Mg2HgIn2Si (Pm)

This crystal was derived from Mg2HgIn2Pb (Pm; itself made from Mg2Hg by substitution) by replacing Pb by Si.

Method
PBEsol: plane-wave DFT (VASP), gave the structure
MACE-MPA-0: machine-learned potential, relaxed for itself

Computing times, on virtual CPUs of a shared server
Method | k-points | One run
PBEsol (VASP) | 5×8×4 | 4.2 min on 2 CPUs
r2SCAN (VASP) | 5×8×4 | 3.9 min on 6 CPUs
MACE-MPA-0 | n/a | under 1 s on 1 CPU
One run is the wall time to compute the 12-atom cell from scratch, at fixed geometry with those k-points, plus any analysis of its bands, orbitals and charges, which differs between methods.

An atom moved by 1.0 Å as the cell relaxed, so its bonds may not be those that it was built with. The cell's proportions changed by 28% as it relaxed. The density of states is a broadened average over interpolated bands, and can be 20% or more from the value at the Fermi level itself.

Properties
Formation energy (eV/atom): PBEsol gives −0.035, MACE-MPA-0 gives 0.022
Volume per atom (Å³): PBEsol gives 21.87, MACE-MPA-0 gives 22.98
Density of states within 0.4 eV of E_F (states/eV per atom): PBEsol gives 0.36

It has no band gap in PBEsol. Local-orbital rev-vdW-DF2 in the program CP2K has no result, as it failed a test of convergence.

Stability
At 0 K, MACE-MPA-0 finds almost no stiffness against one strain.

Structure
The crystal is monoclinic (Pm). Its primitive cell in fractional coordinates:
a, b, c = 7.382, 4.128, 8.614 Å; α, β, γ = 90°, 91.42°, 90°
Mg 0.445 0 0.1724
Mg 0.9726 0 0.3321
Mg 0.053 0.5 0.6619
Mg 0.6204 0.5 0.4382
In 0.5361 0.5 0.8324
In 0.3616 0 0.5666
In 0.1348 0.5 0.0647
In 0.8643 0 0.9293
Hg 0.7354 0.5 0.1443
Hg 0.7767 0 0.6094
Si 0.2541 0 0.8765
Si 0.2458 0.5 0.3722